Relaxed structures from a DFT study of interstitial B in C (Fd-3m)

They can include metastable forms, forms that only their symmetry keeps from distorting, and reference structures, such as a clean host or a free molecule. Many lattices were held, and may come from another functional.

A supercell with the defect (1 B and 64 C atoms, charge +1), relaxed in r2SCAN:
65
Lattice="0 0 7.1222 0 -7.1222 0 7.1222 0 0" pbc="T T T"
C 3.953 -6.744 0.436
B 5.787 -5.588 0.445
C 2.225 -4.897 0.445
C 5.787 -4.269 0.445
C 3.958 -3.048 0.435
C 2.225 -1.342 0.445
C 5.787 -1.334 0.445
C 0.498 -6.744 0.453
C 0.493 -3.048 0.454
C 3.12 -5.789 1.324
C 1.335 -4.01 1.331
C 3.091 -2.211 1.337
C 1.368 -0.471 1.339
C 4.883 -0.477 1.349
C 6.781 -5.964 1.439
C 4.85 -3.832 1.382
C 6.695 -2.19 1.353
C 2.235 -6.677 2.227
C 0.451 -4.912 2.232
C 4.022 -4.892 2.209
C 2.223 -3.122 2.227
C 0.461 -1.331 2.241
C 3.996 -1.343 2.236
C 5.795 -6.744 2.279
C 5.796 -3.048 2.273
C 1.344 -5.786 3.125
C 4.908 -5.789 3.112
C 3.118 -4.011 3.113
C 6.673 -4.01 3.115
C 1.339 -2.234 3.12
C 4.894 -2.211 3.14
C 6.681 -0.471 3.149
C 3.115 -0.444 3.116
C 0.447 -6.677 4.016
C 4.004 -6.677 3.996
C 2.226 -4.902 4.006
C 5.787 -4.897 4.006
C 0.446 -3.122 4.003
C 4.005 -3.122 4.009
C 2.225 -1.338 4.006
C 5.787 -1.342 4.006
C 3.107 -5.786 4.887
C 6.666 -5.789 4.9
C 1.333 -4.011 4.899
C 4.9 -4.01 4.896
C 3.112 -2.234 4.892
C 6.679 -2.211 4.872
C 4.892 -0.471 4.863
C 1.336 -0.444 4.896
C 5.778 -6.744 5.733
C 5.777 -3.048 5.738
C 2.216 -6.677 5.784
C 0.429 -4.892 5.803
C 4 -4.912 5.78
C 2.228 -3.122 5.785
C 0.455 -1.343 5.776
C 3.99 -1.331 5.77
C 4.792 -5.964 6.573
C 6.724 -3.832 6.63
C 1.331 -5.789 6.688
C 3.116 -4.01 6.681
C 1.36 -2.211 6.674
C 4.878 -2.19 6.658
C 3.083 -0.471 6.672
C 6.69 -0.477 6.663

A supercell with the defect (1 B and 216 C atoms, charge +1), relaxed in r2SCAN:
217
Lattice="0 0 10.6834 0 -10.6834 0 10.6834 0 0" pbc="T T T"
C 7.511 -10.317 0.436
C 4.006 -10.238 0.445
B 9.349 -9.144 0.444
C 2.226 -8.457 0.447
C 5.786 -8.457 0.443
C 9.348 -7.822 0.444
C 4.006 -6.677 0.445
C 7.515 -6.592 0.435
C 2.244 -4.878 0.446
C 5.769 -4.878 0.443
C 9.348 -4.868 0.445
C 0.452 -3.115 0.446
C 4.006 -3.118 0.445
C 7.56 -3.115 0.444
C 2.246 -1.356 0.447
C 5.766 -1.356 0.443
C 9.348 -1.359 0.445
C 0.501 -10.317 0.454
C 0.497 -6.591 0.455
C 6.679 -9.353 1.321
C 3.118 -9.349 1.338
C 1.336 -7.563 1.331
C 4.896 -7.567 1.336
C 3.119 -5.785 1.337
C 6.646 -5.748 1.338
C 1.347 -3.995 1.34
C 4.888 -4.001 1.336
C 8.453 -3.994 1.34
C 3.127 -2.233 1.337
C 6.666 -2.235 1.338
C 10.243 -2.236 1.341
C 1.373 -0.489 1.342
C 8.445 -0.491 1.348
C 4.894 -0.447 1.335
C 10.341 -9.532 1.44
C 8.411 -7.381 1.382
C 10.255 -5.732 1.353
C 2.236 -10.246 2.23
C 5.789 -10.239 2.225
C 0.452 -8.472 2.233
C 4.008 -8.458 2.226
C 7.585 -8.451 2.208
C 2.227 -6.676 2.229
C 5.782 -6.671 2.224
C 0.457 -4.87 2.238
C 4.006 -4.897 2.228
C 7.559 -4.876 2.233
C 2.235 -3.115 2.231
C 5.78 -3.117 2.229
C 9.348 -3.115 2.233
C 0.456 -1.357 2.237
C 7.559 -1.356 2.234
C 4.009 -1.336 2.228
C 9.357 -10.318 2.282
C 9.358 -6.592 2.277
C 1.347 -9.35 3.128
C 8.472 -9.353 3.114
C 4.899 -9.347 3.115
C 3.117 -7.568 3.118
C 6.682 -7.563 3.111
C 10.233 -7.563 3.118
C 1.338 -5.783 3.119
C 4.895 -5.786 3.119
C 8.455 -5.748 3.147
C 3.119 -4.008 3.119
C 6.671 -4 3.122
C 10.242 -3.995 3.128
C 1.344 -2.233 3.125
C 4.896 -2.225 3.118
C 8.455 -2.235 3.127
C 3.122 -0.447 3.121
C 6.677 -0.447 3.116
C 10.244 -0.49 3.154
C 0.449 -10.246 4.017
C 4.01 -10.239 4.008
C 7.568 -10.239 4.003
C 2.231 -8.46 4.012
C 5.79 -8.457 4.003
C 9.35 -8.457 4.007
C 0.448 -6.676 4.008
C 4.007 -6.677 4.007
C 7.569 -6.671 4.01
C 2.229 -4.897 4.01
C 5.784 -4.896 4.008
C 9.349 -4.878 4.024
C 0.45 -3.115 4.016
C 4.007 -3.116 4.008
C 7.564 -3.117 4.013
C 9.35 -1.356 4.027
C 2.23 -1.336 4.011
C 5.786 -1.335 4.007
C 3.119 -9.348 4.9
C 6.678 -9.347 4.894
C 10.24 -9.349 4.899
C 1.337 -7.568 4.898
C 4.897 -7.567 4.895
C 8.457 -7.567 4.897
C 3.117 -5.787 4.898
C 6.674 -5.786 4.898
C 10.239 -5.785 4.9
C 1.338 -4.008 4.9
C 4.895 -4.006 4.898
C 8.456 -4.001 4.905
C 3.118 -2.226 4.899
C 6.674 -2.225 4.897
C 10.239 -2.233 4.908
C 1.34 -0.447 4.903
C 4.896 -0.445 4.896
C 8.458 -0.447 4.899
C 2.227 -10.239 5.79
C 5.785 -10.239 5.783
C 9.348 -10.238 5.787
C 0.446 -8.458 5.788
C 4.006 -8.458 5.787
C 7.566 -8.458 5.785
C 2.227 -6.677 5.787
C 5.785 -6.677 5.786
C 9.348 -6.677 5.787
C 0.448 -4.897 5.787
C 4.006 -4.897 5.787
C 7.565 -4.897 5.787
C 2.228 -3.116 5.788
C 5.785 -3.116 5.786
C 9.348 -3.118 5.787
C 0.448 -1.336 5.79
C 4.006 -1.336 5.787
C 7.564 -1.336 5.783
C 1.334 -9.347 6.68
C 4.893 -9.348 6.674
C 8.455 -9.349 6.675
C 3.115 -7.567 6.678
C 6.675 -7.568 6.675
C 10.238 -7.567 6.677
C 1.338 -5.786 6.676
C 4.895 -5.787 6.676
C 8.456 -5.785 6.674
C 3.116 -4.006 6.676
C 6.673 -4.008 6.674
C 10.239 -4.001 6.669
C 1.337 -2.225 6.677
C 4.894 -2.226 6.675
C 8.455 -2.233 6.666
C 3.115 -0.445 6.677
C 6.672 -0.447 6.671
C 10.237 -0.447 6.675
C 9.347 -4.878 7.549
C 9.346 -1.356 7.547
C 0.444 -10.239 7.57
C 4.003 -10.239 7.565
C 7.563 -10.246 7.557
C 2.222 -8.457 7.571
C 5.781 -8.46 7.561
C 9.346 -8.457 7.567
C 0.443 -6.671 7.563
C 4.006 -6.677 7.566
C 7.564 -6.676 7.566
C 2.228 -4.896 7.565
C 5.783 -4.897 7.564
C 0.448 -3.117 7.561
C 4.005 -3.116 7.565
C 7.562 -3.115 7.557
C 2.227 -1.335 7.566
C 5.782 -1.336 7.563
C 6.665 -9.35 8.446
C 10.24 -5.747 8.427
C 8.453 -3.995 8.445
C 6.668 -2.233 8.449
C 10.24 -2.235 8.447
C 8.451 -0.489 8.42
C 10.223 -9.353 8.46
C 3.113 -9.347 8.459
C 1.33 -7.563 8.462
C 4.894 -7.568 8.456
C 8.462 -7.563 8.456
C 3.117 -5.786 8.455
C 6.673 -5.783 8.454
C 1.341 -4 8.452
C 4.893 -4.008 8.455
C 3.116 -2.225 8.456
C 1.335 -0.447 8.458
C 4.89 -0.447 8.453
C 9.339 -10.317 9.292
C 2.223 -10.239 9.349
C 5.776 -10.246 9.344
C 4.004 -8.458 9.347
C 7.559 -8.471 9.34
C 2.23 -6.671 9.349
C 5.785 -6.676 9.345
C 9.338 -6.591 9.296
C 0.453 -4.876 9.34
C 4.006 -4.897 9.345
C 7.555 -4.87 9.335
C 2.232 -3.117 9.344
C 5.777 -3.115 9.343
C 9.347 -3.115 9.34
C 0.453 -1.356 9.339
C 7.556 -1.357 9.337
C 4.003 -1.336 9.345
C 0.427 -8.45 9.365
C 8.353 -9.532 10.135
C 4.894 -9.349 10.236
C 3.116 -7.567 10.238
C 6.675 -7.563 10.243
C 10.285 -7.378 10.191
C 4.893 -5.785 10.237
C 1.366 -5.747 10.236
C 8.44 -5.732 10.221
C 3.124 -4.001 10.238
C 6.665 -3.995 10.234
C 10.242 -3.994 10.234
C 1.346 -2.235 10.236
C 4.884 -2.233 10.237
C 8.452 -2.236 10.233
C 6.639 -0.49 10.233
C 10.25 -0.491 10.226
C 3.117 -0.447 10.239
C 1.333 -9.353 10.253

A supercell with the defect (1 B and 64 C atoms, charge +1), relaxed in HSE06 with r2SCAN's correction to the forces for the k-mesh:
65
Lattice="0 0 7.0868 0 -7.0868 0 7.0868 0 0" pbc="T T T"
C 3.932 -6.708 0.434
B 5.757 -5.564 0.443
C 2.214 -4.871 0.442
C 5.759 -4.246 0.441
C 3.939 -3.032 0.432
C 2.214 -1.334 0.442
C 5.758 -1.325 0.442
C 0.496 -6.708 0.45
C 0.491 -3.032 0.451
C 3.102 -5.757 1.318
C 1.327 -3.986 1.326
C 3.074 -2.196 1.332
C 6.659 -2.177 1.347
C 1.36 -0.465 1.334
C 4.858 -0.469 1.342
C 6.75 -5.929 1.439
C 4.821 -3.811 1.379
C 2.224 -6.641 2.216
C 0.45 -4.884 2.221
C 4.003 -4.866 2.197
C 2.212 -3.104 2.215
C 0.459 -1.323 2.23
C 3.976 -1.334 2.224
C 5.766 -6.708 2.268
C 5.767 -3.032 2.261
C 1.336 -5.753 3.11
C 4.881 -5.757 3.097
C 3.101 -3.988 3.099
C 6.638 -3.986 3.101
C 1.331 -2.219 3.105
C 4.868 -2.196 3.125
C 6.647 -0.466 3.135
C 3.098 -0.438 3.102
C 0.445 -6.641 3.995
C 3.984 -6.641 3.976
C 2.215 -4.875 3.985
C 5.758 -4.871 3.985
C 0.444 -3.104 3.983
C 3.985 -3.104 3.988
C 2.214 -1.329 3.985
C 5.757 -1.334 3.985
C 6.645 -2.196 4.849
C 4.865 -0.465 4.84
C 3.089 -5.753 4.864
C 6.631 -5.757 4.877
C 1.325 -3.988 4.875
C 4.874 -3.986 4.873
C 3.094 -2.219 4.869
C 1.328 -0.438 4.872
C 5.75 -6.708 5.704
C 3.978 -4.884 5.749
C 5.748 -3.032 5.709
C 0.453 -1.333 5.747
C 3.97 -1.323 5.741
C 2.205 -6.641 5.755
C 0.427 -4.865 5.773
C 2.217 -3.104 5.756
C 4.761 -5.929 6.537
C 3.099 -3.986 6.648
C 6.693 -3.811 6.593
C 1.351 -2.196 6.642
C 4.853 -2.177 6.627
C 3.065 -0.466 6.64
C 6.654 -0.469 6.632
C 1.323 -5.757 6.656

A supercell with the defect (1 B and 64 C atoms, charge +1), relaxed in PBEsol with r2SCAN's correction to the forces for the k-mesh:
65
Lattice="0 0 7.1099 0 -7.1099 0 7.1099 0 0" pbc="T T T"
C 3.944 -6.729 0.436
B 5.776 -5.591 0.444
C 2.222 -4.886 0.443
C 5.778 -4.265 0.442
C 3.952 -3.042 0.433
C 2.221 -1.339 0.443
C 5.777 -1.329 0.443
C 0.498 -6.728 0.451
C 0.492 -3.042 0.453
C 3.112 -5.775 1.323
C 1.331 -3.998 1.33
C 3.085 -2.203 1.337
C 1.365 -0.467 1.34
C 4.873 -0.47 1.347
C 6.776 -5.948 1.448
C 4.837 -3.826 1.383
C 6.681 -2.184 1.351
C 2.231 -6.662 2.223
C 0.453 -4.899 2.23
C 4.015 -4.882 2.205
C 2.219 -3.114 2.223
C 0.46 -1.327 2.237
C 3.989 -1.338 2.231
C 5.784 -6.729 2.276
C 5.787 -3.042 2.268
C 1.341 -5.771 3.121
C 4.897 -5.775 3.108
C 3.111 -4.001 3.109
C 6.66 -3.998 3.111
C 1.336 -2.226 3.116
C 4.883 -2.203 3.135
C 6.669 -0.467 3.145
C 3.108 -0.439 3.112
C 0.447 -6.663 4.008
C 3.997 -6.662 3.989
C 2.222 -4.89 3.998
C 5.777 -4.886 3.998
C 0.446 -3.114 3.996
C 3.998 -3.114 4.001
C 2.222 -1.333 3.998
C 5.777 -1.339 3.999
C 3.099 -5.771 4.879
C 6.653 -5.775 4.893
C 1.329 -4.001 4.891
C 4.89 -3.998 4.889
C 3.104 -2.226 4.884
C 6.667 -2.203 4.865
C 4.88 -0.467 4.855
C 1.332 -0.439 4.888
C 5.769 -6.728 5.722
C 5.767 -3.042 5.728
C 2.212 -6.663 5.774
C 0.429 -4.881 5.791
C 3.99 -4.899 5.767
C 2.224 -3.114 5.774
C 0.455 -1.338 5.765
C 3.983 -1.327 5.76
C 4.772 -5.948 6.554
C 6.715 -3.825 6.615
C 4.869 -2.184 6.649
C 1.327 -5.775 6.677
C 3.109 -3.998 6.67
C 1.355 -2.203 6.663
C 3.075 -0.467 6.661
C 6.676 -0.47 6.654
